Ga4Ge2SeS (I-4)

This crystal was modelled from Ga2GeS (I-42d) by replacing 50% of the S by Se in an ordered pattern.

How was it computed?
PBEsol: plane-wave DFT (GPAW), gave the structure
HSE06: hybrid DFT (VASP), relaxed for itself
SevenNet-0: machine-learned potential, relaxed for itself

Computing times, on virtual CPUs of a shared Intel Xeon server
Method | k-points | One run
PBEsol (GPAW) | 7×7×7 | 83 s on 2 CPUs
r2SCAN (GPAW) | 7×7×7 | 4.3 min on 2 CPUs
mBEEF (VASP) | 7×7×7 | not given
SOGGA11-X (VASP) | 3×3×3 | not given
HSE06 (VASP) | 3×3×3 | not given
SevenNet-0 | n/a | under 1 s on 1 CPU
One run is the wall time to compute the 8-atom cell from scratch, at fixed geometry with those k-points, plus any analysis of its bands, orbitals and charges, which differs between methods. Semilocal runs correct the energies, forces and stresses of SOGGA11-X (VASP) and HSE06 (VASP) for a coarse k-mesh, and a single run's time leaves them out.

The formation energy's elemental references include the S8 molecule. The HSE06 k-mesh is coarse, which can put its gap about 0.05 eV off.

Where are the atoms?
The crystal is tetragonal (I-4). Its primitive cell in extended XYZ format, in Å:
8
Lattice="-2.8342 2.8342 5.736 2.8342 -2.8342 5.736 2.8342 2.8342 -5.736" pbc="T T T"
Se 2.834 0 2.868
S 0 0 5.736
Ga 1.373 1.484 4.334
Ga 1.484 -1.373 7.138
Ga 1.461 1.35 -1.402
Ga 1.35 4.207 1.402
Ge 0 2.834 2.868
Ge 0 0 0

What is known of its stability?
At 0 K, PBEsol finds no imaginary vibration at the zone centre.

What does the calculation predict?
Band gap (eV): PBEsol gives 0.47, HSE06 gives 1.28
Formation energy (eV/atom): PBEsol gives −0.286, HSE06 gives −0.350, SevenNet-0 gives −0.304
Volume per atom (Å³): PBEsol gives 23.04, HSE06 gives 23.17, SevenNet-0 gives 23.67
Bulk modulus (GPa): PBEsol gives 61, SevenNet-0 gives 41
Harmonic-mean electron mass (m_e): PBEsol gives 0.037, HSE06 gives 0.075

In PBEsol the gap is direct; the conduction edge is mainly Ga s and Ge s. SOGGA11-X typically makes a semiconductor's gap 1.6 eV too wide. The hybrid SOGGA11-X in the program VASP disagrees on the band gap, giving 2.69 eV. Local-orbital optB88-vdW in the program SIESTA disagrees on the band gap, giving 0.02 eV.